Crystal record: Rb4TeSSe4 (Cm)

This crystal was derived from Rb2TeSe2 (Cmc21) by replacing 50% of the Te by S in an ordered pattern.

r2SCAN: meta-GGA DFT (VASP), gave the structure
HSE06: hybrid DFT (VASP), relaxed for itself
PBEsol: plane-wave DFT (GPAW), relaxed for itself

Computing times, on virtual CPUs of a shared AMD EPYC server
Method | k-points | One run
r2SCAN (VASP) | 4×4×3 | not given
r2SCAN (GPAW) | 4×4×3 | 2.1 min on 6 CPUs
PBEsol (GPAW) | 4×4×3 | 91 s on 2 CPUs
MS2 (GPAW) | 4×4×3 | 3.6 min on 4 CPUs
DSH (VASP) | 2×2×2 | not given
HSE06 (VASP) | 3×3×2 | not given
One run is the wall time to compute the 10-atom cell from scratch, at fixed geometry with those k-points, plus any analysis of its bands, orbitals and charges, which differs between methods. One run of DSH (VASP) leaves out the run for its permittivity. Semilocal runs correct the energies, forces and stresses of HSE06 (VASP) for a coarse k-mesh, and a single run's time leaves them out.

Spin-orbit coupling is left out of the properties listed below, though the crystal holds Te. The formation energy's elemental references include the S8 molecule. The HSE06 k-mesh is coarse, which can put its gap about 0.05 eV off.

The crystal is monoclinic (Cm). Its primitive cell in JSON:
{"lattice_angstrom": [[3.9507, -5.5282, -0.0655], [3.9507, 5.5282, 0.0655], [0.0, 0.0929, 8.038]], "species": ["Se", "Se", "Se", "Se", "Rb", "Rb", "Rb", "Rb", "S", "Te"], "fractional": [[0.0965, 0.4132, 0.8307], [0.8906, 0.5713, 0.332], [0.5868, 0.9035, 0.8307], [0.4287, 0.1094, 0.332], [0.9174, 0.0826, 0.4856], [0.0828, 0.9172, 0.9853], [0.6042, 0.3958, 0.7195], [0.4021, 0.5979, 0.1928], [0.7033, 0.2967, 0.1802], [0.2876, 0.7124, 0.6339]]}

At 0 K, PBEsol finds no imaginary vibration at the zone centre.

Band gap (eV): r2SCAN gives 1.11, HSE06 gives 1.79, PBEsol gives 0.77
Formation energy (eV/atom): r2SCAN gives −0.960, HSE06 gives −0.881, PBEsol gives −0.797
Volume per atom (Å³): r2SCAN gives 35.11, HSE06 gives 35.90, PBEsol gives 32.83
Bulk modulus (GPa): r2SCAN gives 15, PBEsol gives 16

In r2SCAN the gap is nearly direct; the valence edge is mainly Se p and Te p. The hybrid DSH in the program VASP disagrees on the band gap, giving 2.26 eV.